Relaxed structures: C18H8N4O2

Hydrostatic pressure was applied to C18H8N4O2. The atoms and the lattice relaxed at each pressure.

C18H8N4O2 (C2/m), relaxed in HSE06+D3 (VASP):
{"group": "C2/m", "cell": {"a": 10.421, "b": 15.919, "c": 3.823, "beta": 95.83}, "sites": [["C", "4i", 0.1282, 0.5, 0.7047], ["C", "8j", 0.0602, 0.1268, 0.6046], ["C", "8j", 0.0606, 0.2692, 0.6025], ["C", "8j", 0.0615, 0.4204, 0.5998], ["C", "8j", 0.1206, 0.3459, 0.7002], ["H", "8j", 0.1073, 0.0684, 0.6883], ["H", "8j", 0.2125, 0.3444, 0.86], ["N", "8j", 0.1196, 0.1961, 0.7063], ["O", "4i", 0.2347, 0.5, 0.8733]]}

C18H8N4O2 (C2/m), relaxed in rVV10 (our DFT code):
{"group": "C2/m", "cell": {"a": 10.324, "b": 15.951, "c": 3.738, "beta": 94.14}, "sites": [["C", "4i", 0.1292, 0.5, 0.7048], ["C", "8j", 0.0604, 0.1244, 0.605], ["C", "8j", 0.0614, 0.2679, 0.6024], ["C", "8j", 0.0622, 0.4201, 0.5994], ["C", "8j", 0.122, 0.345, 0.699], ["H", "8j", 0.1076, 0.0658, 0.6899], ["H", "8j", 0.2145, 0.3436, 0.8593], ["N", "8j", 0.1211, 0.1943, 0.7078], ["O", "4i", 0.2368, 0.5, 0.8759]]}

C18H8N4O2 (C2/m), at 0.5 GPa, relaxed in HSE06+D3 (VASP):
{"group": "C2/m", "cell": {"a": 10.307, "b": 15.851, "c": 3.759, "beta": 95.1}, "sites": [["C", "4i", 0.1291, 0.5, 0.7047], ["C", "8j", 0.0605, 0.1254, 0.6052], ["C", "8j", 0.0611, 0.2684, 0.6027], ["C", "8j", 0.062, 0.4202, 0.5998], ["C", "8j", 0.1216, 0.3454, 0.7005], ["H", "8j", 0.1079, 0.0668, 0.6897], ["H", "8j", 0.214, 0.3439, 0.8615], ["N", "8j", 0.1204, 0.195, 0.7072], ["O", "4i", 0.2366, 0.5, 0.8735]]}

C18H8N4O2 (C2/m), at 0.5 GPa, relaxed in rVV10 (our DFT code):
{"group": "C2/m", "cell": {"a": 10.242, "b": 15.896, "c": 3.681, "beta": 93.58}, "sites": [["C", "4i", 0.1302, 0.5, 0.7036], ["C", "8j", 0.0607, 0.1233, 0.6055], ["C", "8j", 0.0618, 0.2673, 0.6023], ["C", "8j", 0.0627, 0.4199, 0.599], ["C", "8j", 0.1229, 0.3446, 0.6986], ["H", "8j", 0.1082, 0.0645, 0.6913], ["H", "8j", 0.2158, 0.3431, 0.8598], ["N", "8j", 0.1217, 0.1935, 0.7082], ["O", "4i", 0.2388, 0.5, 0.8736]]}

C18H8N4O2 (C2/m), at 0.5 GPa, relaxed in r2SCAN+D3(BJ) (our DFT code):
{"group": "C2/m", "cell": {"a": 10.272, "b": 15.875, "c": 3.656, "beta": 93.57}, "sites": [["C", "4i", 0.129, 0.5, 0.705], ["C", "8j", 0.0605, 0.1255, 0.6039], ["C", "8j", 0.0614, 0.2685, 0.6015], ["C", "8j", 0.0621, 0.4203, 0.5988], ["C", "8j", 0.122, 0.3454, 0.6979], ["H", "8j", 0.108, 0.067, 0.6876], ["H", "8j", 0.2143, 0.3442, 0.8573], ["N", "8j", 0.1209, 0.1952, 0.7055], ["O", "4i", 0.2355, 0.5, 0.8768]]}

C18H8N4O2 (C2/m), at 1 GPa, relaxed in HSE06+D3 (VASP):
{"group": "C2/m", "cell": {"a": 10.237, "b": 15.795, "c": 3.702, "beta": 94.58}, "sites": [["C", "4i", 0.1299, 0.5, 0.7043], ["C", "8j", 0.0608, 0.1243, 0.6056], ["C", "8j", 0.0614, 0.2677, 0.6027], ["C", "8j", 0.0624, 0.42, 0.5996], ["C", "8j", 0.1223, 0.345, 0.7004], ["H", "8j", 0.1084, 0.0656, 0.6909], ["H", "8j", 0.2151, 0.3434, 0.8622], ["N", "8j", 0.1209, 0.1941, 0.7077], ["O", "4i", 0.238, 0.5, 0.873]]}

C18H8N4O2 (C2/m), at 1 GPa, relaxed in rVV10 (our DFT code):
{"group": "C2/m", "cell": {"a": 10.19, "b": 15.841, "c": 3.632, "beta": 93.12}, "sites": [["C", "4i", 0.1308, 0.5, 0.7027], ["C", "8j", 0.0609, 0.1223, 0.6057], ["C", "8j", 0.0621, 0.2666, 0.6021], ["C", "8j", 0.063, 0.4197, 0.5986], ["C", "8j", 0.1235, 0.3442, 0.6981], ["H", "8j", 0.1085, 0.0633, 0.6921], ["H", "8j", 0.2167, 0.3427, 0.86], ["N", "8j", 0.1222, 0.1926, 0.7084], ["O", "4i", 0.24, 0.5, 0.8724]]}

C18H8N4O2 (C2/m), at 1.5 GPa, relaxed in HSE06+D3 (VASP):
{"group": "C2/m", "cell": {"a": 10.165, "b": 15.747, "c": 3.659, "beta": 94.11}, "sites": [["C", "4i", 0.1306, 0.5, 0.704], ["C", "8j", 0.061, 0.1233, 0.6062], ["C", "8j", 0.0617, 0.2672, 0.6028], ["C", "8j", 0.0628, 0.4198, 0.5995], ["C", "8j", 0.123, 0.3446, 0.7005], ["H", "8j", 0.1088, 0.0645, 0.6923], ["H", "8j", 0.2161, 0.3431, 0.8632], ["N", "8j", 0.1214, 0.1934, 0.7085], ["O", "4i", 0.2393, 0.5, 0.8726]]}

C18H8N4O2 (C2/m), at 1.5 GPa, relaxed in rVV10 (our DFT code):
{"group": "C2/m", "cell": {"a": 10.147, "b": 15.798, "c": 3.589, "beta": 92.75}, "sites": [["C", "4i", 0.1313, 0.5, 0.7022], ["C", "8j", 0.0611, 0.1214, 0.606], ["C", "8j", 0.0624, 0.2662, 0.602], ["C", "8j", 0.0633, 0.4196, 0.5982], ["C", "8j", 0.1241, 0.3439, 0.6977], ["H", "8j", 0.1089, 0.0624, 0.693], ["H", "8j", 0.2175, 0.3424, 0.8602], ["N", "8j", 0.1226, 0.192, 0.7086], ["O", "4i", 0.2409, 0.5, 0.8721]]}

C18H8N4O2 (C2/m), at 1.5 GPa, relaxed in r2SCAN+D3(BJ) (our DFT code):
{"group": "C2/m", "cell": {"a": 10.139, "b": 15.772, "c": 3.567, "beta": 92.71}, "sites": [["C", "4i", 0.1305, 0.5, 0.7038], ["C", "8j", 0.061, 0.1235, 0.6048], ["C", "8j", 0.0621, 0.2673, 0.6015], ["C", "8j", 0.0629, 0.42, 0.5983], ["C", "8j", 0.1234, 0.3447, 0.6977], ["H", "8j", 0.1089, 0.0647, 0.6901], ["H", "8j", 0.2164, 0.3434, 0.8589], ["N", "8j", 0.122, 0.1936, 0.7066], ["O", "4i", 0.2384, 0.5, 0.8751]]}

C18H8N4O2 (C2/m), at 2 GPa, relaxed in HSE06+D3 (VASP):
{"group": "C2/m", "cell": {"a": 10.116, "b": 15.705, "c": 3.616, "beta": 93.73}, "sites": [["C", "4i", 0.1311, 0.5, 0.7038], ["C", "8j", 0.0612, 0.1225, 0.6065], ["C", "8j", 0.0619, 0.2667, 0.6028], ["C", "8j", 0.063, 0.4197, 0.5993], ["C", "8j", 0.1235, 0.3443, 0.7004], ["H", "8j", 0.1091, 0.0636, 0.6933], ["H", "8j", 0.2169, 0.3428, 0.8638], ["N", "8j", 0.1218, 0.1928, 0.7088], ["O", "4i", 0.2403, 0.5, 0.8728]]}

C18H8N4O2 (C2/m), at 2 GPa, relaxed in rVV10 (our DFT code):
{"group": "C2/m", "cell": {"a": 10.096, "b": 15.76, "c": 3.557, "beta": 92.39}, "sites": [["C", "4i", 0.1318, 0.5, 0.7018], ["C", "8j", 0.0612, 0.1207, 0.6064], ["C", "8j", 0.0626, 0.2658, 0.602], ["C", "8j", 0.0636, 0.4195, 0.598], ["C", "8j", 0.1246, 0.3436, 0.6976], ["H", "8j", 0.1091, 0.0616, 0.6942], ["H", "8j", 0.2182, 0.3422, 0.861], ["N", "8j", 0.123, 0.1914, 0.7091], ["O", "4i", 0.242, 0.5, 0.8715]]}
